Orthorhombic TiVWMoS8 from first principles

TiVWMoS8 was modelled from V2WMoS8 (Pmm2; itself made from MoS2 by substitution) by replacing 50% of the V by Ti in an ordered pattern.

PBE+D3(BJ): plane-wave DFT (VASP), gave the structure

Computing times, on virtual CPUs of a shared server
Method | k-points | One run
PBE+D3(BJ) (VASP) | 9×3×6 | not given
TPSS (Quantum ESPRESSO) | 9×3×6 | 6.6 min on 12 CPUs
One run is the wall time to compute the 12-atom cell from scratch, at fixed geometry with those k-points, plus any analysis of its bands, orbitals and charges, which differs between methods.

The density of states is a broadened average over interpolated bands, and can be 20% or more from the value at the Fermi level itself. The formation energy's elemental references include the S8 molecule. A review of the runs doubts the density of states, as the average over energy may be far from the value at the Fermi level itself, and can even change the other way.

Property | PBE+D3(BJ)
Formation energy (eV/atom) | −1.010
Volume per atom (Å³) | 17.28
Density of states within 0.4 eV of E_F (states/eV per atom) | 0.49

It has no band gap in PBE+D3(BJ).

The crystal is orthorhombic, Pmm2 (No. 25), with a = 3.170 Å, b = 11.800 Å, c = 5.544 Å. Its sites are S 2g (0, 0.1333, 0.333), 2h (1/2, 0.3720, 0.160), 2h (1/2, 0.1295, 0.832), 2g (0, 0.3738, 0.673); Ti 1c (1/2, 0, 0.179); V 1d (1/2, 1/2, 0.832); Mo 1b (0, 1/2, 0.334); W 1a (0, 0, 0.659).